Relaxed structures from a DFT study of Ru on Sr's site in SrTiO3 (Pm-3m)

They can include metastable forms and reference structures, such as a clean host or a free molecule. Learned potentials proposed many of the starting structures, and made any amorphous part.

A periodic cell (78 O, 1 Ru, 25 Sr and 26 Ti atoms), relaxed in r2SCAN:
130
Lattice="11.72 3.9067 0 0 11.72 -3.9067 3.9067 0 11.72" pbc="T T T"
O 1.984 7.814 -2.024
Ti 1.905 9.805 -1.976
O 3.914 9.771 -2.01
Ti 5.826 9.778 -1.953
Ti 9.746 9.809 -1.955
O 5.872 11.729 -2.039
O 7.805 13.719 -2.044
Ti 9.774 13.681 -2.008
O 5.856 7.813 -1.868
O 7.813 9.746 -1.887
O 2.001 11.719 -1.826
O 9.729 11.719 -1.763
O 11.718 13.607 -1.842
O 2.235 1.94 0
O 5.728 2.045 -0.002
Sr 3.899 3.929 -0.001
Sr 7.751 3.901 -0.005
Ru 10.917 4.704 -0.001
O 5.996 5.801 -0.005
O 1.853 5.955 0.007
O 9.522 6.115 -0.002
Sr 3.877 7.84 -0.006
Sr 7.741 7.889 0.001
Sr 11.725 7.873 -0.01
O 9.828 9.608 0.004
O 2.024 9.671 0.013
O 5.796 9.848 0.003
Sr 3.907 11.709 0.003
Sr 7.787 11.744 -0.004
Sr 11.723 11.733 0
O 9.663 13.874 -0.023
O 9.826 3.906 1.643
O 11.718 5.806 1.633
O 3.9 5.878 1.835
O 9.746 11.738 1.789
Ti 1.956 1.932 1.893
O 1.923 3.911 1.872
O 5.867 7.816 1.879
O 7.813 9.77 1.887
Ti 9.755 9.802 1.949
Ti 9.746 13.7 1.93
O 11.707 13.681 1.866
Ti 5.848 1.967 1.962
O 5.836 3.922 2.019
Ti 1.937 5.862 1.96
Ti 5.833 5.874 1.957
Ti 9.717 5.919 2.019
Ti 1.939 9.782 1.957
O 3.899 9.772 2.036
Ti 5.844 9.785 1.984
O 11.711 9.797 2.031
O 5.845 11.729 2.035
O 3.902 1.959 2.122
O 7.814 5.835 2.127
O 1.946 7.831 2.092
O 9.788 7.82 2.132
O 5.973 1.89 3.914
O 1.738 2.065 3.89
Sr 3.889 3.912 3.9
Sr 7.758 3.904 3.936
Sr 11.736 3.884 3.863
O 2.039 5.743 3.906
O 9.948 5.702 3.886
O 5.719 5.929 3.902
Sr 3.896 7.826 3.911
Sr 7.767 7.867 3.936
Sr 11.719 7.872 3.929
O 5.922 9.704 3.906
O 9.697 9.923 3.9
Sr 3.917 11.698 3.944
Sr 7.804 11.736 3.907
Sr 11.717 11.745 3.914
O 9.868 13.569 3.892
O 13.587 13.868 3.938
O 1.938 0.013 5.734
O 3.88 1.966 5.693
O 7.814 5.865 5.701
O 9.77 7.814 5.717
O 13.655 11.724 5.687
O 5.848 3.912 5.802
Ti 13.654 5.863 5.81
O 3.908 9.713 5.765
O 11.715 9.773 5.784
O 5.922 11.721 5.756
Ti 9.753 13.684 5.845
Ti 5.825 1.971 5.877
Ti 5.855 5.899 5.852
Ti 9.76 5.868 5.881
O 5.873 7.813 5.921
Ti 5.808 9.826 5.91
O 7.818 9.756 5.916
Ti 9.733 9.784 5.85
Ti 13.661 9.794 5.865
O 11.713 13.704 5.945
Ti 13.683 13.674 5.903
O 7.791 1.962 5.985
O 9.751 3.918 5.983
O 3.9 5.877 5.965
O 11.713 5.869 6.031
O 13.663 7.816 5.995
O 9.756 11.736 5.966
O 5.649 2.024 7.835
Sr 7.787 3.917 7.816
Sr 11.686 3.894 7.786
Sr 3.913 3.962 7.782
O 13.848 5.699 7.83
O 5.97 5.805 7.811
O 9.606 5.978 7.801
Sr 3.929 7.837 7.814
Sr 7.782 7.851 7.814
Sr 11.687 7.86 7.794
O 9.824 9.678 7.807
O 5.848 9.792 7.82
O 13.589 9.936 7.813
Sr 7.803 11.705 7.813
Sr 11.68 11.728 7.808
O 13.685 13.381 7.819
O 7.807 1.984 9.599
O 11.72 5.847 9.581
O 13.712 7.818 9.581
O 9.764 3.921 9.67
O 3.9 5.899 9.681
Ti 13.627 5.919 9.688
Ti 5.86 1.945 9.807
O 5.813 3.911 9.828
Ti 5.846 5.886 9.768
Ti 9.741 5.874 9.767
O 7.813 5.844 9.89
O 3.905 1.888 10.085
O 13.725 3.908 10.08

A periodic cell (78 O, 1 Ru, 25 Sr and 26 Ti atoms, charge +2, atomic moments summing to 1.9 μB), relaxed in r2SCAN:
130
Lattice="11.72 3.9067 0 0 11.72 -3.9067 3.9067 0 11.72" pbc="T T T"
O 7.827 13.766 -2.052
O 2.016 7.797 -2.018
Ti 1.902 9.807 -1.977
O 3.92 9.787 -1.999
Ti 5.82 9.766 -1.952
Ti 9.737 9.793 -1.953
O 5.918 11.723 -2.034
Ti 9.768 13.605 -2.004
O 5.838 7.799 -1.884
O 7.825 9.694 -1.914
O 11.722 13.564 -1.859
O 1.978 11.707 -1.83
O 9.697 11.709 -1.753
O 2.259 1.918 0.001
O 5.729 2.03 -0.012
Sr 3.902 3.925 0.007
Sr 7.718 3.886 -0.004
Ru 10.97 4.643 -0.007
O 5.996 5.801 -0.015
O 1.875 5.931 0.007
O 9.61 6.004 -0.004
Sr 3.87 7.84 -0.002
Sr 7.733 7.881 0.006
Sr 11.735 7.901 -0.006
O 9.813 9.589 -0.002
O 2.012 9.663 0.011
O 5.82 9.822 -0.004
Sr 3.917 11.689 0
Sr 7.761 11.73 0.01
Sr 11.738 11.731 0.006
O 9.679 13.898 -0.045
O 9.955 3.899 1.489
O 11.711 5.772 1.542
O 3.907 5.872 1.846
O 1.948 11.722 1.827
O 9.752 11.731 1.763
Ti 1.994 1.933 1.877
O 1.92 3.887 1.874
O 5.897 7.796 1.886
O 7.819 9.764 1.897
Ti 9.746 9.841 1.943
Ti 9.743 13.715 1.931
O 11.707 13.675 1.877
Ti 5.862 1.958 1.965
O 5.82 3.91 1.999
Ti 1.925 5.864 1.961
Ti 5.806 5.865 1.962
O 3.902 9.743 2.017
Ti 1.941 9.775 1.954
Ti 5.845 9.773 1.983
O 11.713 9.775 2.009
O 5.84 11.717 2.014
O 3.904 1.929 2.125
O 7.852 5.779 2.088
Ti 9.695 5.974 2.097
O 1.942 7.816 2.089
O 9.78 7.801 2.127
O 5.976 1.896 3.905
O 1.718 2.051 3.883
Sr 11.755 3.849 3.87
Sr 3.9 3.91 3.898
O 2.029 5.734 3.904
O 9.98 5.662 3.877
O 5.759 5.906 3.891
Sr 3.905 7.811 3.912
Sr 11.729 7.893 3.939
O 5.907 9.701 3.901
O 9.719 9.912 3.885
Sr 3.941 11.664 3.921
Sr 7.808 11.73 3.901
Sr 11.719 11.738 3.908
O 9.86 13.561 3.885
O 13.601 13.866 3.944
Sr 7.739 3.893 3.954
Sr 7.743 7.886 3.958
O 3.878 1.965 5.675
O 7.828 5.863 5.705
O 9.787 7.805 5.705
O 13.666 11.717 5.685
O 5.855 3.9 5.816
Ti 13.65 5.851 5.768
O 3.912 9.719 5.777
Ti 9.73 9.787 5.844
O 11.723 9.778 5.799
O 5.941 11.712 5.761
Ti 9.786 13.681 5.843
Ti 5.816 1.964 5.876
O 3.909 5.866 5.937
Ti 5.863 5.899 5.854
Ti 9.765 5.875 5.914
O 5.873 7.804 5.908
O 7.824 9.739 5.894
Ti 5.811 9.834 5.912
Ti 13.67 9.766 5.862
O 9.75 11.735 5.946
Ti 13.697 13.624 5.896
O 11.723 13.703 5.938
O 7.791 1.947 5.975
O 9.747 3.911 5.982
O 11.722 5.855 6.045
O 13.66 7.806 5.993
O 5.621 1.999 7.842
Sr 7.793 3.924 7.803
Sr 11.677 3.87 7.766
Sr 3.926 3.97 7.757
O 13.888 5.664 7.838
O 5.961 5.798 7.81
O 9.616 5.972 7.799
Sr 3.946 7.824 7.799
Sr 7.777 7.854 7.812
Sr 11.662 7.877 7.768
O 9.809 9.681 7.797
O 5.859 9.781 7.819
O 13.615 9.912 7.819
Sr 7.822 11.691 7.814
Sr 11.678 11.704 7.795
O 13.695 13.349 7.815
O 7.802 2.003 9.585
O 11.733 5.861 9.575
Ti 13.566 5.931 9.608
O 13.767 7.779 9.609
O 9.79 3.914 9.664
O 3.901 5.921 9.699
Ti 5.93 1.956 9.792
O 5.751 3.879 9.825
Ti 5.829 5.895 9.765
Ti 9.699 5.867 9.78
O 7.811 5.793 9.878
O 3.9 1.758 10.233
O 13.747 3.909 10.158

A periodic cell (78 O, 1 Ru, 25 Sr and 26 Ti atoms, charge +4), relaxed in r2SCAN:
130
Lattice="11.72 3.9067 0 0 11.72 -3.9067 3.9067 0 11.72" pbc="T T T"
O 1.978 7.797 -2.018
O 7.818 9.756 -1.967
O 11.71 9.793 -1.963
O 5.877 11.74 -2.032
Ti 9.795 13.628 -2.018
O 5.89 7.809 -1.867
Ti 1.913 9.807 -1.949
O 3.918 9.764 -1.9
Ti 5.824 9.776 -1.93
Ti 9.733 9.829 -1.949
O 11.723 13.586 -1.903
O 7.817 13.781 -1.937
O 9.721 11.738 -1.752
O 1.996 11.724 -1.737
O 5.901 2.049 -0.001
Sr 7.741 3.903 -0.006
Sr 3.934 3.974 0.006
Ru 11.085 4.615 0.004
O 5.923 5.789 -0.002
O 1.939 6 0.021
O 9.753 6.073 0.001
Sr 3.88 7.848 0.017
Sr 7.74 7.882 0.023
Sr 11.685 7.955 0.008
O 1.945 9.639 0.037
O 9.743 9.612 -0.008
O 5.876 9.858 0.014
Sr 3.931 11.663 0.03
Sr 7.772 11.739 -0.009
Sr 11.731 11.751 0.016
O 9.755 13.921 -0.036
O 9.956 3.946 1.476
O 11.749 5.795 1.586
O 1.908 3.85 1.723
O 3.8 1.933 1.755
O 9.745 11.745 1.786
Ti 5.885 1.973 1.891
O 3.903 5.874 1.931
O 5.889 7.807 1.877
Ti 9.733 13.723 1.903
O 5.795 3.908 2.033
O 7.86 5.782 2.009
Ti 1.92 5.887 1.973
Ti 5.803 5.876 1.975
Ti 1.942 9.78 1.975
O 3.898 9.763 1.978
Ti 5.856 9.776 1.99
O 7.816 9.773 1.965
Ti 9.745 9.844 1.955
O 11.711 9.787 1.959
O 11.693 13.68 1.987
Ti 1.966 1.984 2.135
Ti 9.692 5.984 2.09
O 1.94 7.823 2.147
O 9.783 7.815 2.134
O 5.844 11.737 2.062
O 5.78 1.873 3.878
O 1.856 2.163 3.91
Sr 7.754 3.922 3.937
Sr 11.738 3.854 3.93
Sr 3.929 3.968 3.938
O 1.964 5.661 3.898
O 9.927 5.671 3.881
O 5.843 5.936 3.898
Sr 3.918 7.811 3.918
O 5.86 9.681 3.916
O 9.773 9.919 3.891
Sr 3.945 11.651 3.909
Sr 7.818 11.705 3.88
Sr 11.682 11.754 3.909
O 9.668 13.584 3.919
Sr 7.745 7.881 3.966
Sr 11.686 7.921 3.988
O 13.665 13.94 3.958
O 13.633 11.732 5.65
O 1.947 0.025 5.696
O 9.77 7.814 5.723
O 5.914 11.731 5.718
O 3.88 1.971 5.816
Ti 5.825 1.971 5.756
O 7.775 1.965 5.833
O 5.846 3.908 5.769
O 7.837 5.85 5.798
O 3.914 9.678 5.83
O 7.822 9.775 5.829
Ti 9.776 13.691 5.841
O 11.719 13.766 5.842
Ti 13.67 5.848 5.931
O 3.905 5.885 5.871
Ti 5.867 5.902 5.871
Ti 9.768 5.882 5.919
O 5.897 7.802 5.935
Ti 5.815 9.815 5.907
Ti 9.719 9.794 5.855
O 11.72 9.771 5.86
Ti 13.656 9.759 5.882
Ti 13.697 13.595 5.885
O 9.761 3.92 5.988
O 11.744 5.871 5.965
O 9.771 11.747 5.955
O 13.668 7.814 6.065
O 5.775 2.103 7.83
Sr 7.822 3.95 7.779
Sr 11.653 3.881 7.788
Sr 3.923 4.027 7.755
O 5.896 5.743 7.828
O 9.73 5.972 7.814
Sr 3.952 7.835 7.815
Sr 7.792 7.835 7.832
Sr 11.634 7.893 7.798
O 5.981 9.726 7.833
O 9.736 9.691 7.809
O 13.675 9.961 7.809
Sr 7.852 11.649 7.817
O 4.769 11.75 7.836
Sr 11.672 11.694 7.798
O 13.623 13.368 7.819
O 13.816 5.617 7.861
Ti 5.875 1.985 9.604
O 13.7 7.808 9.556
O 9.723 3.915 9.671
O 11.765 5.791 9.715
Ti 13.591 5.979 9.664
O 7.816 5.848 9.805
Ti 5.832 5.911 9.801
Ti 9.704 5.874 9.794
O 7.719 1.951 9.964
O 5.802 3.852 9.992
O 3.933 1.878 10.146
O 13.864 3.944 10.267

A periodic cell (78 O, 1 Ru, 25 Sr and 26 Ti atoms, charge -2), relaxed in r2SCAN:
130
Lattice="11.72 3.9067 0 0 11.72 -3.9067 3.9067 0 11.72" pbc="T T T"
Ti 1.917 9.781 -2.038
Ti 5.847 9.755 -1.972
O 7.814 9.775 -2.014
Ti 9.763 9.765 -1.977
O 11.723 13.616 -1.952
Ti 9.794 13.692 -2.038
O 0.004 5.85 -1.947
O 1.966 7.801 -1.913
O 3.924 9.767 -1.878
O 2.016 11.722 -1.92
O 5.86 11.722 -1.921
O 9.773 11.709 -1.887
O 7.809 13.667 -1.934
Sr 3.9 11.723 -0.077
O 2.1 2.088 0.012
Sr 3.932 3.914 -0.027
Sr 7.824 3.901 0.008
O 1.957 5.827 -0.009
O 5.906 5.912 -0.01
O 9.631 5.994 0.016
Sr 3.9 7.814 -0.038
Sr 7.82 7.812 -0.031
Sr 11.725 7.813 0.004
O 1.899 9.738 -0.013
O 5.949 9.706 -0.013
O 9.732 9.711 -0.003
Sr 7.833 11.731 -0.041
Sr 11.715 11.709 -0.034
O 9.781 13.69 0.006
O 3.915 9.755 1.838
O 5.886 11.724 1.836
Ti 1.928 1.92 1.862
Ti 5.869 1.959 1.935
O 5.861 3.916 1.883
Ti 1.97 5.828 1.934
Ti 9.813 5.82 1.865
O 3.913 5.882 1.927
Ti 5.891 5.861 1.94
O 11.724 5.923 1.945
Ti 1.937 9.745 1.876
Ti 9.779 9.742 1.943
Ti 5.883 9.759 1.916
O 11.725 9.783 1.919
O 9.747 11.718 1.929
Ti 9.773 13.668 1.908
O 3.922 1.958 2.01
O 1.966 3.922 1.974
O 9.708 3.908 1.976
O 7.809 5.872 2.014
O 1.96 7.815 1.976
O 5.868 7.821 2.014
O 9.77 7.825 2.009
O 7.817 9.762 2.015
O 11.726 13.649 1.989
Sr 3.901 11.723 3.464
Sr 11.723 3.901 3.823
O 1.896 1.995 3.896
O 5.909 2.034 3.898
Sr 3.897 3.899 3.871
Sr 7.836 3.913 3.874
O 1.95 5.834 3.899
O 5.828 5.783 3.896
O 9.815 5.853 3.913
Sr 3.903 7.82 3.867
Sr 7.838 7.797 3.884
Sr 11.718 7.813 3.879
O 9.827 9.791 3.902
O 5.767 9.87 3.9
Sr 7.82 11.729 3.873
Sr 11.723 11.722 3.888
O 9.774 13.674 3.894
O 13.763 13.756 3.906
O 1.924 0.002 5.767
O 3.909 1.971 5.756
Ti 5.876 1.988 5.82
O 7.818 5.84 5.822
Ti 5.852 5.891 5.835
Ti 9.764 5.853 5.816
Ti 13.652 5.883 5.788
O 5.885 7.802 5.75
O 7.824 9.738 5.758
Ti 5.844 9.793 5.848
Ti 9.744 9.77 5.837
Ti 13.667 9.801 5.841
O 13.66 11.714 5.772
O 11.72 13.649 5.8
Ti 9.774 13.67 5.822
Ti 13.695 13.698 5.845
O 7.816 1.972 5.885
O 5.864 3.905 5.932
O 9.797 3.903 5.859
O 3.909 5.857 5.854
O 11.727 5.875 5.92
O 9.772 7.81 5.861
O 13.672 7.816 5.905
O 11.721 9.761 5.886
O 9.749 11.717 5.856
O 3.915 9.632 6.055
O 6.004 11.721 6.055
Ru 3.922 11.71 6.188
O 5.782 1.852 7.81
Sr 3.906 3.916 7.782
Sr 7.823 3.912 7.8
Sr 11.731 3.904 7.769
O 9.726 5.838 7.803
O 13.774 5.775 7.819
O 5.871 5.933 7.794
Sr 3.906 7.816 7.834
Sr 7.826 7.797 7.795
Sr 11.723 7.816 7.792
O 6.017 9.63 7.825
O 9.712 9.787 7.803
O 13.704 9.835 7.799
Sr 7.818 11.726 7.826
Sr 11.708 11.718 7.794
O 13.555 13.531 7.829
O 9.764 13.648 7.804
O 7.828 1.99 9.697
O 5.877 3.916 9.669
Ti 13.699 5.847 9.744
Ti 5.872 5.858 9.749
Ti 9.797 5.854 9.732
O 11.721 5.886 9.681
O 9.766 7.816 9.719
O 13.663 7.822 9.681
Ti 5.856 1.941 9.758
O 9.799 3.911 9.79
O 7.825 5.854 9.778
O 3.915 2.07 9.964
O 13.558 3.91 9.963

A periodic cell (78 O, 26 Sr and 26 Ti atoms), relaxed in r2SCAN:
130
Lattice="11.72 3.9067 0 0 11.72 -3.9067 3.9067 0 11.72" pbc="T T T"
Ti 1.951 9.763 -1.967
Ti 5.86 9.764 -1.967
O 7.813 9.767 -1.978
Ti 9.767 9.765 -1.967
O 1.953 11.721 -1.965
Ti 9.765 13.671 -1.971
O 11.72 13.679 -1.973
O 1.952 7.816 -1.937
O 3.907 9.77 -1.924
O 11.72 9.767 -1.943
O 5.862 11.722 -1.922
O 9.77 11.722 -1.937
O 7.815 13.673 -1.948
O 1.973 1.974 0.003
Sr 3.909 3.906 -0.009
Sr 7.813 3.909 -0.01
O 1.957 5.85 -0.001
O 5.873 5.893 0
O 9.745 5.873 0.003
Sr 3.909 7.812 -0.011
Sr 7.817 7.81 -0.01
Sr 11.721 7.812 -0.01
O 5.89 9.734 0.001
O 1.929 9.775 0
O 9.747 9.755 0
Sr 3.905 11.718 -0.016
Sr 7.818 11.719 -0.011
Sr 11.719 11.717 -0.009
O 9.78 13.683 0.002
Ti 1.954 1.952 1.937
Ti 5.863 1.953 1.941
O 5.862 3.908 1.918
O 9.764 3.908 1.948
Ti 1.953 5.857 1.94
Ti 5.863 5.861 1.942
Ti 9.768 5.859 1.938
O 11.719 5.855 1.934
Ti 1.953 9.768 1.937
O 3.907 9.771 1.928
Ti 5.862 9.768 1.94
Ti 9.768 9.762 1.944
O 11.718 9.774 1.937
O 5.864 11.719 1.919
Ti 9.767 13.674 1.939
O 3.906 1.956 1.97
O 1.946 3.907 1.961
O 3.906 5.858 1.952
O 7.814 5.863 1.973
O 1.959 7.814 1.956
O 5.855 7.813 1.989
O 9.773 7.812 1.963
O 7.813 9.762 1.982
O 9.761 11.72 1.954
O 11.721 13.668 1.972
O 1.933 1.95 3.907
O 5.87 1.99 3.908
Sr 3.905 3.909 3.893
Sr 7.814 3.907 3.894
Sr 11.719 3.906 3.897
O 5.854 5.822 3.907
O 9.788 5.858 3.909
Sr 3.905 7.814 3.896
Sr 7.813 7.813 3.895
Sr 11.72 7.811 3.897
O 5.832 9.801 3.908
O 9.792 9.763 3.908
O 13.661 9.761 3.907
Sr 3.905 11.722 3.895
Sr 7.813 11.721 3.894
Sr 11.719 11.72 3.895
O 9.765 13.687 3.91
O 13.693 13.684 3.91
O 3.909 1.947 5.845
Ti 5.859 1.956 5.842
Ti 5.856 5.864 5.845
O 7.814 5.86 5.846
Ti 9.763 5.857 5.845
Ti 13.673 5.859 5.843
O 5.861 7.814 5.83
Ti 5.856 9.772 5.847
O 7.813 9.766 5.831
Ti 9.762 9.766 5.847
Ti 13.671 9.768 5.849
O 9.767 11.721 5.846
O 13.673 11.721 5.848
Ti 9.764 13.672 5.844
Ti 13.671 13.676 5.847
O 7.815 1.955 5.864
O 5.861 3.905 5.897
O 9.77 3.908 5.86
O 13.67 3.907 5.863
O 3.909 5.862 5.854
O 11.722 5.865 5.884
O 9.764 7.815 5.871
O 13.68 7.813 5.869
O 3.908 9.767 5.89
O 11.72 9.763 5.882
O 5.864 11.72 5.897
O 11.72 13.677 5.854
O 5.848 1.921 7.816
Sr 3.909 3.912 7.802
Sr 7.811 3.908 7.802
Sr 11.718 3.909 7.8
O 9.748 5.847 7.814
O 5.864 5.889 7.812
O 13.696 5.852 7.817
Sr 3.904 7.814 7.801
Sr 7.813 7.814 7.801
Sr 11.718 7.812 7.8
O 5.888 9.743 7.815
O 9.74 9.791 7.812
O 13.692 9.782 7.813
Sr 7.813 11.72 7.805
Sr 11.719 11.72 7.801
O 9.763 13.647 7.815
O 13.658 13.658 7.817
O 5.856 3.908 9.745
O 11.72 5.861 9.747
O 9.767 7.816 9.741
O 3.907 1.952 9.793
Ti 5.861 1.954 9.756
O 7.813 1.956 9.759
O 9.768 3.909 9.794
O 13.673 3.907 9.787
Ti 5.862 5.863 9.757
O 7.814 5.859 9.774
Ti 9.767 5.86 9.752
Ti 13.675 5.861 9.751
O 13.675 7.814 9.755
Sr 3.904 0.002 11.711

A periodic cell (78 O, 1 Ru, 25 Sr and 26 Ti atoms, charge -1, atomic moments summing to 1 μB), relaxed in r2SCAN:
130
Lattice="11.72 3.9067 0 0 11.72 -3.9067 3.9067 0 11.72" pbc="T T T"
Ti 1.907 9.79 -2.043
Ti 5.834 9.753 -1.979
O 7.807 9.8 -2.013
Ti 9.749 9.784 -1.976
O 11.717 13.632 -1.954
Ti 9.785 13.701 -2.042
O 1.934 7.803 -1.914
O 3.915 9.738 -1.871
O 2.024 11.72 -1.922
O 5.832 11.719 -1.923
O 9.791 11.707 -1.892
O 7.805 13.642 -1.931
Sr 3.898 11.721 -0.085
O 2.107 2.073 0.008
Sr 3.931 3.921 -0.02
Sr 7.83 3.9 -0.016
O 1.951 5.829 -0.008
O 5.911 5.908 -0.007
O 9.617 5.973 0.013
Sr 3.896 7.81 -0.035
Sr 7.811 7.814 -0.026
Sr 11.714 7.826 0.013
O 1.889 9.744 -0.009
O 5.943 9.714 -0.005
O 9.719 9.716 -0.001
Sr 7.823 11.732 -0.043
Sr 11.705 11.714 -0.029
O 9.777 13.686 0.01
O 3.908 9.771 1.84
Ti 1.924 1.92 1.855
Ti 5.862 1.954 1.921
O 5.878 3.912 1.888
Ti 1.966 5.825 1.933
Ti 9.809 5.82 1.863
O 3.909 5.862 1.925
Ti 5.893 5.855 1.937
O 11.722 5.905 1.935
Ti 1.931 9.739 1.868
Ti 9.771 9.743 1.942
Ti 5.875 9.752 1.907
O 11.717 9.797 1.921
O 5.889 11.725 1.864
O 9.726 11.717 1.934
Ti 9.766 13.668 1.905
O 3.917 1.976 2.018
O 1.943 3.917 1.973
O 9.692 3.905 1.975
O 7.808 5.886 2.023
O 1.972 7.812 1.977
O 5.846 7.82 2.016
O 9.779 7.822 1.998
O 7.804 9.748 2.033
O 11.724 13.632 2.003
Sr 3.895 11.721 3.483
Sr 11.712 3.9 3.819
O 1.884 1.984 3.901
O 5.909 2.026 3.904
Sr 3.895 3.894 3.864
Sr 7.83 3.91 3.867
O 5.82 5.784 3.901
O 9.824 5.851 3.915
Sr 3.9 7.804 3.863
Sr 7.839 7.788 3.88
Sr 11.71 7.807 3.874
O 13.664 9.738 3.902
O 9.822 9.784 3.903
O 5.733 9.86 3.919
Sr 7.809 11.726 3.868
Sr 11.71 11.708 3.877
O 9.771 13.674 3.9
O 13.779 13.741 3.922
O 3.904 1.951 5.756
Ti 5.868 1.982 5.808
O 13.629 3.908 5.793
O 7.815 5.814 5.821
Ti 5.849 5.875 5.834
Ti 9.76 5.85 5.813
Ti 13.647 5.873 5.78
O 5.913 7.801 5.761
Ti 5.846 9.755 5.84
O 7.813 9.77 5.76
Ti 9.746 9.767 5.832
Ti 13.662 9.771 5.842
O 13.616 11.709 5.783
Ti 13.67 13.643 5.833
Ti 9.764 13.668 5.814
O 11.721 13.684 5.803
O 7.808 1.99 5.9
O 5.835 3.906 5.933
O 9.813 3.902 5.861
O 3.903 5.887 5.859
O 11.729 5.894 5.938
O 9.74 7.808 5.862
O 13.693 7.814 5.905
O 11.713 9.73 5.89
O 9.775 11.717 5.857
O 5.937 11.725 6.009
O 3.906 9.605 6.079
Ru 3.926 11.704 6.293
O 5.757 1.866 7.828
Sr 3.9 3.918 7.783
Sr 7.824 3.92 7.79
Sr 11.724 3.902 7.763
O 9.72 5.839 7.807
O 13.796 5.784 7.835
O 5.868 5.928 7.799
Sr 3.898 7.804 7.839
Sr 7.823 7.794 7.794
Sr 11.706 7.818 7.789
O 6.017 9.645 7.823
O 9.699 9.783 7.804
O 13.698 9.826 7.802
Sr 7.805 11.724 7.803
Sr 11.696 11.712 7.796
O 13.542 13.542 7.827
O 9.76 13.646 7.804
Ti 5.862 1.992 9.749
O 7.821 1.955 9.699
O 5.907 3.917 9.679
O 11.725 5.842 9.679
Ti 9.777 5.852 9.731
Ti 13.675 5.889 9.736
O 9.796 7.814 9.727
O 13.623 7.819 9.693
O 9.764 3.909 9.794
O 3.904 5.818 9.776
Ti 5.859 5.881 9.752
O 7.821 5.882 9.785
O 13.633 3.902 9.914
O 3.913 2.087 9.987

A periodic cell (78 O, 26 Sr and 26 Ti atoms), relaxed in r2SCAN:
130
Lattice="11.72 3.9067 0 0 11.72 -3.9067 3.9067 0 11.72" pbc="T T T"
O 5.864 13.654 -3.898
Ti 1.951 9.765 -1.967
Ti 5.862 9.765 -1.967
O 7.815 9.808 -1.955
Ti 9.768 9.762 -1.965
O 1.999 11.72 -1.963
O 9.81 11.72 -1.954
Ti 9.765 13.673 -1.969
O 11.722 13.718 -1.958
O 1.911 7.814 -1.93
O 3.909 9.725 -1.935
O 5.822 11.72 -1.922
O 7.815 13.629 -1.939
O 1.961 1.971 0.008
Sr 3.906 3.906 -0.007
Sr 7.815 3.907 -0.01
O 1.959 5.846 0.007
O 5.866 5.882 0.007
O 9.76 5.851 0.006
Sr 3.907 7.814 -0.008
Sr 7.815 7.814 -0.006
Sr 11.72 7.812 -0.007
O 5.87 9.747 0.008
O 1.945 9.783 0.008
O 9.761 9.777 0.007
Sr 3.906 11.717 -0.015
Sr 7.817 11.718 -0.008
Sr 11.718 11.72 -0.007
O 9.778 13.663 0.007
Ti 1.955 1.951 1.94
Ti 5.863 1.951 1.941
O 5.907 3.907 1.941
Ti 1.951 5.861 1.942
Ti 5.86 5.861 1.943
Ti 9.766 5.86 1.942
O 2.002 7.813 1.947
Ti 1.953 9.767 1.943
Ti 5.862 9.765 1.941
Ti 9.767 9.766 1.944
O 5.905 11.719 1.943
Ti 9.767 13.674 1.94
O 3.91 1.997 1.963
O 1.909 3.906 1.978
O 9.723 3.907 1.971
O 3.909 5.813 1.964
O 11.721 5.814 1.953
O 7.814 5.908 1.967
O 5.814 7.814 1.98
O 9.815 7.813 1.952
O 7.816 9.722 1.97
O 3.908 9.814 1.95
O 11.722 9.813 1.954
O 9.726 11.719 1.977
O 11.722 13.63 1.968
O 1.952 1.937 3.915
O 5.86 1.973 3.915
Sr 3.908 3.905 3.895
Sr 7.812 3.904 3.894
Sr 11.72 3.906 3.894
O 5.86 5.843 3.914
O 9.774 5.872 3.915
Sr 3.907 7.814 3.9
Sr 7.812 7.814 3.899
Sr 11.722 7.811 3.901
O 5.852 9.787 3.913
O 9.778 9.752 3.914
O 13.671 9.781 3.913
Sr 3.906 11.719 3.899
Sr 7.812 11.72 3.897
Sr 11.722 11.72 3.9
O 9.765 13.692 3.913
O 13.684 13.661 3.914
Ti 5.86 1.949 5.844
Ti 5.86 5.858 5.847
Ti 9.766 5.858 5.849
Ti 13.675 5.857 5.846
Ti 5.857 9.767 5.847
Ti 9.767 9.763 5.849
Ti 13.674 9.762 5.85
O 9.817 11.722 5.847
Ti 9.765 13.672 5.847
Ti 13.672 13.673 5.847
O 3.91 1.908 5.866
O 7.816 1.995 5.865
O 5.82 3.907 5.886
O 9.81 3.907 5.855
O 13.633 3.907 5.883
O 7.815 5.818 5.864
O 3.909 5.905 5.863
O 11.722 5.904 5.872
O 5.907 7.814 5.852
O 9.723 7.815 5.884
O 13.723 7.814 5.852
O 3.909 9.72 5.877
O 11.723 9.721 5.876
O 7.816 9.815 5.858
O 5.814 11.72 5.888
O 13.629 11.721 5.88
O 11.722 13.723 5.863
O 5.86 1.934 7.821
Sr 3.91 3.904 7.807
Sr 7.81 3.905 7.806
Sr 11.722 3.907 7.803
O 9.766 5.84 7.82
O 5.859 5.877 7.821
O 13.682 5.874 7.82
Sr 3.905 7.812 7.804
Sr 7.815 7.811 7.806
Sr 11.72 7.809 7.805
O 5.875 9.75 7.82
O 9.758 9.789 7.82
O 13.685 9.754 7.82
Sr 7.813 11.718 7.804
Sr 11.721 11.717 7.802
O 13.666 13.683 7.82
O 7.814 1.905 9.774
O 3.909 1.999 9.779
Ti 5.859 1.953 9.754
O 5.906 3.907 9.759
O 9.723 3.907 9.795
O 13.724 3.907 9.763
O 3.909 5.817 9.778
O 11.722 5.814 9.769
Ti 5.861 5.86 9.758
O 7.814 5.905 9.774
Ti 9.763 5.859 9.756
Ti 13.674 5.858 9.753
O 9.813 7.813 9.754
O 13.631 7.813 9.785
Sr 3.904 0.001 11.709
